Crystal record: Gd3Cu3Sb4 (I-43d)

The starting structure is Materials Project mp-1189617.

VASP relaxed the atoms and the lattice in PBE+U, with PBE PAW potentials (Cu, Sb, Gd), a 520 eV cutoff, Gaussian smearing of 0.1 eV, U = 6 eV on Gd f and 4×4×4 k-points along the computed cell's own vectors. The spins are collinear and spin–orbit coupling is left out, so no moment has an orbital part. An atom's moment is the part within a sphere round it, so the atoms' moments needn't add up to the cell's. In a test, a search of spin orders like the one below ended with antiparallel spins for three in four known antiferromagnets, and with parallel ones for seven in eight ferromagnets.

Computing times, on virtual CPUs of a shared server
Method | k-points | Work | Runs | Total CPU time
PBE+U (VASP) | 4×4×4 | 1 cell of 20 atoms, relaxed | 5 | 44 h
A total includes any relaxation, mostly from another method's geometry, and further runs for band edges, spin states, other properties or references, whose cells and meshes can differ.

The PBE+U formation energy is against the pure elements, each relaxed by the same method, and has no fitted corrections. In a test on known compounds, such values lay typically 0.05 eV per atom from measured enthalpies, and over 0.18 in one case of ten. It doesn't show whether the crystal is stable against other compounds.

The crystal is cubic (I-43d). Its 20-atom cell in fractional coordinates:
a, b, c = 8.376, 8.376, 8.376 Å; α, β, γ = 109.47°, 109.47°, 109.47°
Cu 0.375 0.25 0.625
Cu 0.125 0.75 0.875
Cu 0.25 0.625 0.375
Cu 0.75 0.875 0.125
Cu 0.625 0.375 0.25
Cu 0.875 0.125 0.75
Sb 0.6606 0.5 0
Sb 0.5 0 0.6606
Sb 0 0.6606 0.5
Sb 0.8394 0.8394 0.8394
Sb 0.5 0 0.1606
Sb 0.1606 0.5 0
Sb 0 0.1606 0.5
Sb 0.3394 0.3394 0.3394
Gd 0.875 0.25 0.125
Gd 0.625 0.75 0.375
Gd 0.25 0.125 0.875
Gd 0.75 0.375 0.625
Gd 0.125 0.875 0.25
Gd 0.375 0.625 0.75

Spin moments in μB, in the same order of atoms:
PBE+U: 0.01 0.01 0.00 0.00 −0.01 −0.01 0.00 0.00 0.00 0.00 0.00 0.00 0.00 0.00 6.92 6.92 6.91 −6.91 −6.92 −6.92

Property | Method and value
Net spin moment of the 20-atom cell | PBE+U gives 0.00 μB
Formation energy | PBE+U gives −0.722 eV/atom
Volume | PBE+U gives 22.62 Å³ per atom

In PBE+U the state given has antiparallel spins that cancel, and a gap at the computed k-points. Its spins started with sizes of 7 μB on Gd. The crystal was first relaxed from a start with parallel spins, and two other patterns of signs were then tried at that geometry. The lower lay 8 meV per atom of Gd below the first state, so it was relaxed in its turn and is the one given. The first had parallel spins, with a net moment of 42.02 μB for this cell. So small a difference leaves the true order open. The relaxation kept the symmetry of the atoms and their starting spins. Any distortions of under 0.02 Å were then averaged out.